Relaxed structures: Al4C3

A uniaxial stress strained Al4C3 along [1-100]. Positive strain is tensile. The atoms and the rest of the lattice relaxed, so that the only stress is the imposed one.

Al4C3 (R-3m), relaxed in optB88-vdW (VASP):
{"group": "R-3m", "cell": {"a": 3.348, "c": 25.119}, "sites": [["Al", "6c", 0, 0, 0.1299], ["Al", "6c", 0, 0, 0.2935], ["C", "3a", 0, 0, 0], ["C", "6c", 0, 0, 0.2168]]}

Al4C3 (R-3m), -1.5% uniaxial strain along [1-100], relaxed in optB88-vdW (VASP):
{"group": "C2/m", "cell": {"a": 5.711, "b": 3.365, "c": 8.594, "beta": 102.67}, "sites": [["Al", "4i", 0.1319, 0, 0.3896], ["Al", "4i", 0.208, 0.5, 0.1195], ["C", "2a", 0, 0, 0], ["C", "4i", 0.2177, 0, 0.6508]]}

Al4C3 (R-3m), -3% uniaxial strain along [1-100], relaxed in r2SCAN (VASP):
{"group": "C2/m", "cell": {"a": 5.602, "b": 3.37, "c": 8.53, "beta": 102.43}, "sites": [["Al", "4i", 0.1342, 0, 0.3906], ["Al", "4i", 0.2089, 0.5, 0.1196], ["C", "2a", 0, 0, 0], ["C", "4i", 0.2189, 0, 0.6507]]}

Al4C3 (R-3m), -3% uniaxial strain along [1-100], relaxed in PBEsol (Quantum ESPRESSO):
{"group": "C2/m", "cell": {"a": 5.609, "b": 3.377, "c": 8.551, "beta": 102.46}, "sites": [["Al", "4i", 0.1341, 0, 0.3902], ["Al", "4i", 0.2085, 0.5, 0.1196], ["C", "2a", 0, 0, 0], ["C", "4i", 0.2191, 0, 0.6503]]}

Al4C3 (R-3m), -3% uniaxial strain along [1-100], relaxed in optB88-vdW (VASP):
{"group": "C2/m", "cell": {"a": 5.624, "b": 3.384, "c": 8.596, "beta": 102.38}, "sites": [["Al", "4i", 0.1339, 0, 0.3896], ["Al", "4i", 0.209, 0.5, 0.1195], ["C", "2a", 0, 0, 0], ["C", "4i", 0.2189, 0, 0.6511]]}

Al4C3 (R-3m), -4.5% uniaxial strain along [1-100], relaxed in r2SCAN (VASP):
{"group": "C2/m", "cell": {"a": 5.515, "b": 3.391, "c": 8.531, "beta": 102.18}, "sites": [["Al", "4i", 0.1363, 0, 0.3906], ["Al", "4i", 0.2095, 0.5, 0.1197], ["C", "2a", 0, 0, 0], ["C", "4i", 0.2204, 0, 0.6509]]}

Al4C3 (R-3m), -4.5% uniaxial strain along [1-100], relaxed in PBEsol (Quantum ESPRESSO):
{"group": "C2/m", "cell": {"a": 5.522, "b": 3.398, "c": 8.553, "beta": 102.22}, "sites": [["Al", "4i", 0.1364, 0, 0.3903], ["Al", "4i", 0.209, 0.5, 0.1198], ["C", "2a", 0, 0, 0], ["C", "4i", 0.2207, 0, 0.6505]]}

Al4C3 (R-3m), -4.5% uniaxial strain along [1-100], relaxed in optB88-vdW (VASP):
{"group": "C2/m", "cell": {"a": 5.538, "b": 3.405, "c": 8.597, "beta": 102.12}, "sites": [["Al", "4i", 0.1361, 0, 0.3897], ["Al", "4i", 0.2096, 0.5, 0.1196], ["C", "2a", 0, 0, 0], ["C", "4i", 0.2203, 0, 0.6513]]}

Al4C3 (R-3m), -4.5% uniaxial strain along [1-100], other dimensions held, relaxed in r2SCAN (VASP):
{"group": "C2/m", "cell": {"a": 5.515, "b": 3.334, "c": 8.509, "beta": 102.48}, "sites": [["Al", "4i", 0.1344, 0, 0.3905], ["Al", "4i", 0.2086, 0.5, 0.1195], ["C", "2a", 0, 0, 0], ["C", "4i", 0.2201, 0, 0.6513]]}

Al4C3 (R-3m), -4.5% uniaxial strain along [1-100], other dimensions held, relaxed in PBEsol (Quantum ESPRESSO):
{"group": "C2/m", "cell": {"a": 5.522, "b": 3.338, "c": 8.529, "beta": 102.46}, "sites": [["Al", "4i", 0.1344, 0, 0.3903], ["Al", "4i", 0.2081, 0.5, 0.1196], ["C", "2a", 0, 0, 0], ["C", "4i", 0.2202, 0, 0.6509]]}

Al4C3 (R-3m), -4.5% uniaxial strain along [1-100], other dimensions held, relaxed in optB88-vdW (VASP):
{"group": "C2/m", "cell": {"a": 5.538, "b": 3.348, "c": 8.574, "beta": 102.43}, "sites": [["Al", "4i", 0.1341, 0, 0.3897], ["Al", "4i", 0.2086, 0.5, 0.1195], ["C", "2a", 0, 0, 0], ["C", "4i", 0.2201, 0, 0.6516]]}
